Computed properties of MgCdSi2As4 (Aem2)

MgCdSi2As4 was derived from ZnSiAs2 (I-42d) by replacing 50% of the Zn by Cd in an ordered pattern, then replacing Zn by Mg, then rearranging the Si and Cd atoms into a pattern of space group Aem2.

The geometry is from r2SCAN (VASP, 450 eV cutoff) under symmetry constraints. Single-point runs followed with the hybrid HSE06 (VASP). Values from PBEsol (VASP) follow a separate relaxation.

Computing times, on virtual CPUs of a shared AMD EPYC server
Method | k-points | One run
r2SCAN (VASP) | 5×5×4 | not given
r2SCAN (GPAW) | 5×5×4 | 20 min on 8 CPUs
PBEsol (VASP) | 5×5×4 | not given
r2SCAN+D4 (VASP) | 5×5×4 | not given
TASK (GPAW) | 5×5×4 | 4.5 min on 4 CPUs
PBE0 (VASP) | 3×3×2 | not given
HSE06 (VASP) | 3×3×2 | not given
One run is the wall time to compute the 16-atom cell from scratch, at fixed geometry with those k-points, plus any analysis of its bands, orbitals and charges, which differs between methods.

Orthorhombic, Aem2 (No. 39), with a = 8.341 Å, b = 8.172 Å, c = 11.208 Å
Si 4a (0, 0, 0.4896), 4c (0.230, 1/4, 1/4)
Cd 4b (1/2, 0, 0.0052)
Mg 4c (0.740, 1/4, 0.2481)
As 4c (0.003, 1/4, 0.1149), 4c (0.466, 1/4, 0.1463), 8d (0.232, 0.015, 0.3730)

Mg has 4 As at 2.55 to 2.66 Å; Cd has 4 As at 2.60 to 2.68 Å; Si has 4 As at 2.29 to 2.48 Å.

At 0 K, the machine-learned potential PET-MAD-S 1.6 finds no imaginary vibration in a supercell of 64 atoms. In r2SCAN another ordering, of space group I-4, lies 51 meV/atom lower.

Property | Method and value
Band gap (eV) | r2SCAN gives 0.00, HSE06 gives 0.23, PBEsol gives 0.00
Formation energy (eV/atom) | r2SCAN gives −0.265, PBEsol gives −0.145
Volume per atom (Å³) | r2SCAN gives 23.87, PBEsol gives 23.76

It has no band gap in r2SCAN. PBE0 typically makes a semiconductor's gap 0.5 eV too wide. The hybrid PBE0 in the program VASP disagrees on the band gap, giving 0.82 eV.